Computed properties of BaMgCd2O4 (P4/mmm)

BaMgCd2O4 was modelled from SrCaCd2O4 (P4/mmm; itself made from CaCuO2 by substitution) by replacing Sr by Ba, then replacing Ca by Mg.

Method
VASP relaxed the cell in PBEsol, with PBE PAW potentials (O, Mg, Cd, Ba_sv), a 520 eV cutoff, Gaussian smearing of 0.1 eV. A copy was also relaxed with the machine-learned potential MACE-MPA-0.

Computing times, on virtual CPUs of a shared server
Method | k-points | One run
PBEsol (VASP) | 8×8×5 | 2.1 min on 1 CPU
MACE-MPA-0 | n/a | under 1 s on 1 CPU
One run is the wall time to compute the 8-atom cell from scratch, at fixed geometry with those k-points, plus any analysis of its bands, orbitals and charges, which differs between methods.

A machine-learned potential finds that this structure, once disturbed, distorts and gains at least 305 meV per atom. The density of states is a broadened average over interpolated bands, and can be 20% or more from the value at the Fermi level itself.

Structure
The crystal is tetragonal (P4/mmm). Its primitive cell in fractional coordinates:
a, b, c = 4.289, 4.289, 6.628 Å; α, β, γ = 90°, 90°, 90°
O 0.5 0 0.78
O 0 0.5 0.78
O 0.5 0 0.22
O 0 0.5 0.22
Mg 0.5 0.5 0
Ba 0.5 0.5 0.5
Cd 0 0 0.7805
Cd 0 0 0.2195

Stability
At 0 K, MACE-MPA-0 finds it unstable, with imaginary vibration at the zone centre (down to 226i cm⁻¹).

Properties
Method | Formation energy (eV/atom) | Volume per atom (Å³) | Density of states at E_F (states/eV per atom)
PBEsol | −1.458 | 15.24 | 0.11
MACE-MPA-0 | −1.541 | 15.64 | n/a

It has no band gap in PBEsol, and the states at the Fermi level are mainly O p and Cd d.